Computed properties of Ni3In3Sn2 (Pm)

This crystal was built from Ni3Ag3Sn2 (Pm; itself made from Ag3Sn by substitution) by replacing Ag by In.

How was it computed?
We optimised the atoms and lattice with plane-wave r2SCAN in VASP, keeping the symmetry. For comparison we relaxed it with PBEsol (VASP) and the machine-learned potential PET-OMat-S.

Computing times, on virtual CPUs of a shared Intel Xeon server
Method | k-points | One run
r2SCAN (VASP) | 7×8×7 | 3.6 min on 12 CPUs
PBEsol (VASP) | 7×8×7 | 3.1 min on 4 CPUs
SCAN (VASP) | 7×8×7 | 19 min on 8 CPUs
PET-OMat-S | n/a | under 1 s on 1 CPU
One run is the wall time to compute the 8-atom cell from scratch, at fixed geometry with those k-points, plus any analysis of its bands, orbitals and charges, which differs between methods.

An atom moved by 1.1 Å as the cell relaxed, so its bonds may not be those that it was built with. The cell's proportions changed by 75% as it relaxed. The properties listed below are for a state with no moment on Ni. The density of states is a broadened average over interpolated bands, and can be 20% or more from the value at the Fermi level itself.

What does the calculation predict?
Property | r2SCAN | PBEsol | PET-OMat-S
Formation energy (eV/atom) | −0.025 | −0.079 | −0.044
Volume per atom (Å³) | 18.89 | 18.48 | 19.46
Bulk modulus (GPa) | n/a | n/a | 71
Density of states at E_F (states/eV per atom) | 0.41 | 0.43 | n/a

It has no band gap in r2SCAN.

What is known of its stability?
At 0 K, PET-OMat-S finds it unstable, with imaginary vibration in a supercell of 64 atoms (down to 27i cm⁻¹).

Where are the atoms?
The crystal is monoclinic (Pm). Its primitive cell in POSCAR format:
Ni3In3Sn2
1.0
6.5401 0 1.0509
0 3.5344 0
-0.0784 0 6.5249
Ni In Sn
3 3 2
Direct
0.2548 0.5 0.9685
0.7969 0 0.4974
0.7811 0.5 0.7896
0.0756 0 0.7569
0.1939 0 0.2989
0.8591 0.5 0.1826
0.5463 0 0.9567
0.4924 0.5 0.5494